Orthorhombic Mg2RuIn from first principles

The starting structure is a calculated one from the Alexandria database (agm003180177).

How was it computed?
r2SCAN: meta-GGA DFT (our DFT code), gave the structure
PBEsol: plane-wave DFT (our DFT code), relaxed for itself

Computing times, on virtual CPUs of a shared AMD EPYC server
Method | k-points | One run
r2SCAN (our DFT code) | 11×11×11 | 67 s on 1 CPU
PBEsol (our DFT code) | 11×11×11 | 49 s on 1 CPU
SCAN (GPAW) | 11×11×11 | not given
r2SCAN-L (VASP) | 11×11×11 | not given
HSE06 (our DFT code) | 9×9×9 | 84 s on 4 CPUs
PBEsol+DMFT (w2dynamics) | 12×12×12 | not given
One run is the wall time to compute the 4-atom cell from scratch, at fixed geometry with those k-points, plus any analysis of its bands, orbitals and charges, which differs between methods. DMFT's k-points and times are for primitive cells, which can have fewer atoms, and one run covers its bands and all the iterations of its loop.

The plasma energy is the unscreened one, from the bands' slopes on the Fermi surface, which was sampled on a fine grid of its own, and not on the k-mesh. It is not the plasmon's energy, which is shifted by transitions between bands. Among metals that have been measured, Drude fits to optical data mostly come within 10% of such values for simple and noble metals. They are up to about 40% lower for transition metals and their compounds, and lower still for strongly correlated ones. The mean over directions is a root mean square. The resistivity is only the part that phonons cause in a perfect, ordered crystal, by the Boltzmann equation with harmonic phonons and no thermal expansion. In tests, half of 74 compounds measured 1.1 to 2 times r2SCAN's value, or 1.2 to 2.1 times PBEsol's, in part from their defects. A quarter measured more, carbides often several times as much, and a few about a third less than was computed. The mean over directions is the inverse of the mean conductivity, and is near a polycrystal's value.

Where are the atoms?
The crystal is orthorhombic (Imm2). Its primitive cell in POSCAR format:
Mg2RuIn
1.0
-3.5369 0 0
0 4.4204 0
1.7684 -2.2102 -4.4808
Mg Ru In
2 1 1
Direct
0.9995 0.9995 0.999
0.7651 0.2651 0.5302
0.4985 0.4985 0.997
0.238 0.738 0.476

What is known of its stability?
At 0 K, r2SCAN finds no imaginary vibration in a supercell of 256 atoms.

What does the calculation predict?
Formation energy (eV/atom): r2SCAN gives −0.119, PBEsol gives −0.061
Volume per atom (Å³): r2SCAN gives 17.51, PBEsol gives 17.28
Resistivity from phonons at 300 K (mean over directions), in μΩ cm: r2SCAN gives 33.3, PBEsol gives 43.2
Drude plasma energy (mean over directions), in eV: r2SCAN gives 3.40, PBEsol gives 3.25

It has no band gap in r2SCAN. It has none in HSE06 either. Local-orbital rev-vdW-DF2 in the program CP2K has no result, as it failed a test of convergence. The machine-learned potential SevenNet-0 has no result, as it relaxes the parent to another structure. Dynamical mean-field theory (PBEsol+DMFT in w2dynamics; U = 4.7 eV and J = 0.62 eV on Ru d) describes the paramagnet at 600 K. Such results depend on U and J. The paramagnet is a Fermi liquid. It has a mass enhancement of 1.2 and no large unscreened d moment.